Cs2ReFBr5 (I4mm)

The starting structure is a calculated one from the Alexandria database (agm005167687).

How was it computed?
We optimised the atoms and lattice with plane-wave HSE06 in our DFT code, keeping the symmetry. For comparison we relaxed it with r2SCAN (our DFT code) and the machine-learned potential SevenNet-l3i5.

Computing times, on virtual CPUs of a shared AMD EPYC server
Method | k-points | One run
HSE06 (our DFT code) | 5×5×5 | 78 s on 8 CPUs
r2SCAN (our DFT code) | 5×5×5 | 2.2 min on 1 CPU
r2SCAN+D3(BJ) (our DFT code) | 5×5×5 | 61 s on 1 CPU
HISS (our DFT code) | 3×3×3 | 65 s on 2 CPUs
SevenNet-l3i5 | n/a | under 1 s on 1 CPU
One run is the wall time to compute the 9-atom cell from scratch, at fixed geometry with those k-points, plus any analysis of its bands, orbitals and charges, which differs between methods.

Spin-orbit coupling is left out of the properties listed below, though the crystal holds Re. The formation energy's elemental references include the Br2 molecule. Bulk Cs2ReFBr5 was computed with parallel spins. At its relaxed geometry under PBEsol, the lower of two antiparallel starts ends about 15 meV per magnetic atom lower, so the moment, gap and stability given are not the ground state's.

Where are the atoms?
The crystal is tetragonal, I4mm (No. 107), with a = 7.711 Å, c = 10.894 Å. Its sites are F 2a (0, 0, 0.5747); Br 2a (0, 0, 0.9835), 8c (0.269, 0.269, 0.2486); Cs 4b (0, 1/2, 0.0001); Re 2a (0, 0, 0.7523).

What does the calculation predict?
Band gap (eV): HSE06 gives 2.68, r2SCAN gives 1.61
Formation energy (eV/atom): HSE06 gives −1.501, r2SCAN gives −1.615, SevenNet-l3i5 gives −1.347
Spin moment per atom (μB): HSE06 gives 0.33, r2SCAN gives 0.33
Volume per atom (Å³): HSE06 gives 35.99, r2SCAN gives 34.47, SevenNet-l3i5 gives 36.63
Harmonic-mean electron mass (m_e): r2SCAN gives 1.551
Highest TO phonon at Γ (cm⁻¹): SevenNet-l3i5 gives 461

PBEsol in our DFT code disagrees on the band gap, giving 0.62 eV. Local-orbital PBEsol in the program SIESTA disagrees on the band gap, giving 0.66 eV.

What is known of its stability?
At 0 K, PBEsol in our DFT code finds a vibration that is very soft or unstable.